Relaxed structures: Cu4Zn2SiGeS4Te4

In Cu4Zn2SiGeS4Te4, every S atom was replaced by O or Se. Each began in the structure of Cu4Zn2SiGeS4Te4, and the atoms and the lattice relaxed within its symmetry.

Cu4Zn2SiGeO4Te4 (Amm2), unstable to distortion according to a learned potential, relaxed in PBEsol (VASP):
{"group": "Amm2", "cell": {"a": 7.317, "b": 7.749, "c": 9.86}, "sites": [["Cu", "8f", 0.2314, 0.2448, 0.0299], ["Ge", "2a", 0, 0, 0.7071], ["O", "4c", 0.2159, 0, 0.6108], ["O", "4c", 0.3109, 0, 0.1133], ["Si", "2b", 0.5, 0, 0.2021], ["Te", "4d", 0, 0.2169, 0.3431], ["Te", "4e", 0.5, 0.2461, 0.8618], ["Zn", "2a", 0, 0, 0.1006], ["Zn", "2b", 0.5, 0, 0.6748]]}

Cu4Zn2SiGeSe4Te4 (Amm2), relaxed in PBEsol (VASP):
{"group": "Amm2", "cell": {"a": 8.102, "b": 8.202, "c": 11.412}, "sites": [["Cu", "8f", 0.253, 0.2493, 0.9902], ["Ge", "2a", 0, 0, 0.7216], ["Se", "4c", 0.2449, 0, 0.5946], ["Se", "4c", 0.2633, 0, 0.0997], ["Si", "2b", 0.5, 0, 0.2203], ["Te", "4d", 0, 0.2494, 0.8622], ["Te", "4e", 0.5, 0.2454, 0.3549], ["Zn", "2a", 0, 0, 0.2208], ["Zn", "2b", 0.5, 0, 0.7158]]}

Cu4Zn2SiGeSe4Te4 (Amm2), held on the lattice of Cu4Zn2SiGeS4Te4, relaxed in r2SCAN (VASP):
{"group": "Amm2", "cell": {"a": 7.888, "b": 8.075, "c": 11.229}, "sites": [["Cu", "8f", 0.2529, 0.2491, 0.9915], ["Ge", "2a", 0, 0, 0.7223], ["Se", "4c", 0.2441, 0, 0.5953], ["Se", "4c", 0.2635, 0, 0.1], ["Si", "2b", 0.5, 0, 0.2209], ["Te", "4d", 0, 0.2498, 0.8601], ["Te", "4e", 0.5, 0.2455, 0.3536], ["Zn", "2a", 0, 0, 0.2189], ["Zn", "2b", 0.5, 0, 0.7161]]}

Cu4Zn2SiGeSe4Te4 (Amm2), held on the lattice of Cu4Zn2SiGeS4Te4, relaxed in PBEsol (VASP):
{"group": "Amm2", "cell": {"a": 7.835, "b": 8.015, "c": 11.151}, "sites": [["Cu", "8f", 0.2531, 0.2485, 0.9918], ["Ge", "2a", 0, 0, 0.7226], ["Se", "4c", 0.2451, 0, 0.5938], ["Se", "4c", 0.2618, 0, 0.0991], ["Si", "2b", 0.5, 0, 0.2215], ["Te", "4d", 0, 0.2488, 0.3613], ["Te", "4e", 0.5, 0.2474, 0.3545], ["Zn", "2a", 0, 0, 0.2186], ["Zn", "2b", 0.5, 0, 0.7149]]}
